Relaxed structures: Hf15Te11Br

A second Br atom was put on Te sites at different distances from the first, in Br-doped Hf5Te4. All runs used one cell of 27 atoms, in which the atoms and the lattice relaxed.

Hf15Te11Br (Cm), relaxed in r2SCAN:
{"group": "Cm", "cell": {"a": 15.167, "b": 11.246, "c": 10.712, "beta": 134.9}, "sites": [["Br", "2a", 0.4432, 0.5, 0.3292], ["Hf", "2a", 0.0328, 0, 0.6751], ["Hf", "2a", 0.1667, 0.5, 0.9993], ["Hf", "2a", 0.3002, 0, 0.3234], ["Hf", "2a", 0.3576, 0, 0.0587], ["Hf", "2a", 0.4763, 0.5, 0.9446], ["Hf", "4b", 0.0342, 0.3318, 0.6766], ["Hf", "4b", 0.1671, 0.167, 0.0006], ["Hf", "4b", 0.3011, 0.3361, 0.3245], ["Hf", "4b", 0.3565, 0.3338, 0.0563], ["Hf", "4b", 0.4758, 0.1668, 0.9424], ["Te", "2a", 0.1157, 0.5, 0.2334], ["Te", "2a", 0.2169, 0.5, 0.7649], ["Te", "2a", 0.3836, 0, 0.6648], ["Te", "4b", 0.1166, 0.1671, 0.2355], ["Te", "4b", 0.2178, 0.1654, 0.7658], ["Te", "4b", 0.3827, 0.3338, 0.6658], ["Te", "4b", 0.4519, 0.1686, 0.3358]]}

Hf15Te11Br (Cm), relaxed in PBEsol:
{"group": "Cm", "cell": {"a": 15.005, "b": 11.087, "c": 10.587, "beta": 134.86}, "sites": [["Br", "2a", 0.4438, 0.5, 0.3314], ["Hf", "2a", 0.0331, 0, 0.6747], ["Hf", "2a", 0.1662, 0.5, 0.9988], ["Hf", "2a", 0.3004, 0, 0.3233], ["Hf", "2a", 0.3572, 0, 0.0579], ["Hf", "2a", 0.4769, 0.5, 0.9451], ["Hf", "4b", 0.0341, 0.3323, 0.6769], ["Hf", "4b", 0.1671, 0.1667, 0.0004], ["Hf", "4b", 0.3006, 0.3354, 0.3233], ["Hf", "4b", 0.3561, 0.3346, 0.0566], ["Hf", "4b", 0.4767, 0.167, 0.9432], ["Te", "2a", 0.1162, 0.5, 0.2372], ["Te", "2a", 0.2164, 0.5, 0.7609], ["Te", "2a", 0.3806, 0, 0.6626], ["Te", "4b", 0.1171, 0.1669, 0.2394], ["Te", "4b", 0.2178, 0.166, 0.763], ["Te", "4b", 0.3802, 0.334, 0.6632], ["Te", "4b", 0.4548, 0.1684, 0.338]]}

Hf15Te10Br2 (Cm), close pair, relaxed in r2SCAN:
{"group": "Cm", "cell": {"a": 15.138, "b": 11.176, "c": 10.673, "beta": 134.83}, "sites": [["Br", "4b", 0.2787, 0.3364, 0.3306], ["Hf", "2a", 0.0008, 0, 0.0011], ["Hf", "2a", 0.1367, 0.5, 0.3262], ["Hf", "2a", 0.1898, 0.5, 0.0553], ["Hf", "2a", 0.3083, 0, 0.9428], ["Hf", "2a", 0.3671, 0, 0.6756], ["Hf", "4b", 0.0005, 0.3339, 0.9999], ["Hf", "4b", 0.1357, 0.1696, 0.3251], ["Hf", "4b", 0.1902, 0.1673, 0.0567], ["Hf", "4b", 0.309, 0.3336, 0.9451], ["Hf", "4b", 0.3657, 0.3345, 0.6737], ["Te", "2a", 0.0503, 0, 0.7635], ["Te", "2a", 0.2163, 0.5, 0.6671], ["Te", "2a", 0.286, 0, 0.3356], ["Te", "2a", 0.4513, 0.5, 0.2391], ["Te", "4b", 0.0498, 0.3323, 0.763], ["Te", "4b", 0.2169, 0.1672, 0.6662], ["Te", "4b", 0.4503, 0.1663, 0.2365]]}

Hf15Te10Br2 (Cm), close pair, relaxed in PBEsol:
{"group": "Cm", "cell": {"a": 14.971, "b": 11.023, "c": 10.54, "beta": 134.72}, "sites": [["Br", "4b", 0.2793, 0.3358, 0.2263], ["Hf", "2a", 0.0008, 0, 0.0009], ["Hf", "2a", 0.1354, 0.5, 0.9468], ["Hf", "2a", 0.1895, 0.5, 0.3226], ["Hf", "2a", 0.3096, 0, 0.6754], ["Hf", "2a", 0.3671, 0, 0.0581], ["Hf", "4b", 0.1353, 0.1689, 0.9465], ["Hf", "4b", 0.19, 0.1682, 0.3231], ["Hf", "4b", 0.3099, 0.3339, 0.674], ["Hf", "4b", 0.3661, 0.3342, 0.0588], ["Hf", "4b", 0.4999, 0.1666, 0.0007], ["Te", "2a", 0.051, 0, 0.3407], ["Te", "2a", 0.2141, 0.5, 0.7639], ["Te", "2a", 0.289, 0, 0.2402], ["Te", "2a", 0.452, 0.5, 0.6607], ["Te", "4b", 0.0499, 0.3328, 0.34], ["Te", "4b", 0.2142, 0.1675, 0.7647], ["Te", "4b", 0.4509, 0.1665, 0.6611]]}

Hf15Te10Br2 (Cm), middle pair, relaxed in r2SCAN:
{"group": "Cm", "cell": {"a": 15.154, "b": 11.154, "c": 10.718, "beta": 134.98}, "sites": [["Br", "2a", 0.054, 0, 0.7705], ["Br", "2a", 0.3881, 0, 0.3332], ["Hf", "2a", 0.023, 0, 0.3261], ["Hf", "2a", 0.1414, 0.5, 0.6746], ["Hf", "2a", 0.1997, 0.5, 0.0567], ["Hf", "2a", 0.3326, 0, 0.9982], ["Hf", "2a", 0.4696, 0.5, 0.945], ["Hf", "4b", 0.0242, 0.3357, 0.3264], ["Hf", "4b", 0.1425, 0.1674, 0.6752], ["Hf", "4b", 0.1982, 0.1614, 0.0545], ["Hf", "4b", 0.3329, 0.3321, 0.0003], ["Hf", "4b", 0.4668, 0.1685, 0.9419], ["Te", "2a", 0.1167, 0.5, 0.2314], ["Te", "2a", 0.2825, 0, 0.6644], ["Te", "4b", 0.0473, 0.332, 0.7648], ["Te", "4b", 0.1189, 0.1664, 0.2366], ["Te", "4b", 0.2831, 0.3351, 0.6646], ["Te", "4b", 0.3822, 0.3306, 0.3357]]}

Hf15Te10Br2 (Cm), middle pair, relaxed in PBEsol:
{"group": "Cm", "cell": {"a": 14.986, "b": 11.003, "c": 10.598, "beta": 134.98}, "sites": [["Br", "2a", 0.1139, 0.5, 0.2275], ["Br", "2a", 0.3887, 0, 0.6668], ["Hf", "2a", 0.0304, 0, 0.6742], ["Hf", "2a", 0.1681, 0.5, 0.0015], ["Hf", "2a", 0.3003, 0, 0.3263], ["Hf", "2a", 0.3585, 0, 0.056], ["Hf", "2a", 0.4764, 0.5, 0.9439], ["Hf", "4b", 0.032, 0.3348, 0.6757], ["Hf", "4b", 0.1662, 0.1667, 0.0001], ["Hf", "4b", 0.2996, 0.3341, 0.3233], ["Hf", "4b", 0.3573, 0.332, 0.0572], ["Hf", "4b", 0.4778, 0.1626, 0.9452], ["Te", "2a", 0.2175, 0.5, 0.7639], ["Te", "2a", 0.4549, 0.5, 0.3383], ["Te", "4b", 0.1164, 0.168, 0.2391], ["Te", "4b", 0.2157, 0.1661, 0.7605], ["Te", "4b", 0.3765, 0.3312, 0.6613], ["Te", "4b", 0.4541, 0.1654, 0.3383]]}

Hf15Te10Br2 (Cm), far pair, relaxed in r2SCAN:
{"group": "Cm", "cell": {"a": 15.142, "b": 11.166, "c": 10.683, "beta": 134.83}, "sites": [["Br", "2a", 0.3903, 0, 0.6699], ["Br", "2a", 0.4431, 0.5, 0.3302], ["Hf", "2a", 0.0314, 0, 0.6738], ["Hf", "2a", 0.1666, 0.5, 0], ["Hf", "2a", 0.302, 0, 0.3262], ["Hf", "2a", 0.3576, 0, 0.0559], ["Hf", "2a", 0.4757, 0.5, 0.9441], ["Hf", "4b", 0.0317, 0.3345, 0.6745], ["Hf", "4b", 0.1667, 0.1671, 0], ["Hf", "4b", 0.3016, 0.3346, 0.3255], ["Hf", "4b", 0.3572, 0.3338, 0.0561], ["Hf", "4b", 0.4761, 0.1662, 0.9439], ["Te", "2a", 0.117, 0.5, 0.2359], ["Te", "2a", 0.2163, 0.5, 0.7641], ["Te", "4b", 0.1169, 0.1661, 0.2372], ["Te", "4b", 0.2164, 0.1661, 0.7628], ["Te", "4b", 0.3815, 0.332, 0.6654], ["Te", "4b", 0.4519, 0.168, 0.3346]]}

Hf15Te10Br2 (Cm), far pair, relaxed in PBEsol:
{"group": "Cm", "cell": {"a": 14.98, "b": 11.014, "c": 10.55, "beta": 134.76}, "sites": [["Br", "2a", 0.3892, 0, 0.6678], ["Br", "2a", 0.4443, 0.5, 0.3324], ["Hf", "2a", 0.0317, 0, 0.6734], ["Hf", "2a", 0.1666, 0.5, 0], ["Hf", "2a", 0.3016, 0, 0.3266], ["Hf", "2a", 0.3572, 0, 0.0552], ["Hf", "2a", 0.4761, 0.5, 0.9448], ["Hf", "4b", 0.0323, 0.3344, 0.6759], ["Hf", "4b", 0.1667, 0.1665, 0], ["Hf", "4b", 0.301, 0.3345, 0.3241], ["Hf", "4b", 0.3565, 0.3344, 0.0564], ["Hf", "4b", 0.4768, 0.1657, 0.9436], ["Te", "2a", 0.1174, 0.5, 0.2397], ["Te", "2a", 0.2159, 0.5, 0.7601], ["Te", "4b", 0.1169, 0.1665, 0.2404], ["Te", "4b", 0.2165, 0.1665, 0.7597], ["Te", "4b", 0.3788, 0.3326, 0.6628], ["Te", "4b", 0.4545, 0.1675, 0.3372]]}
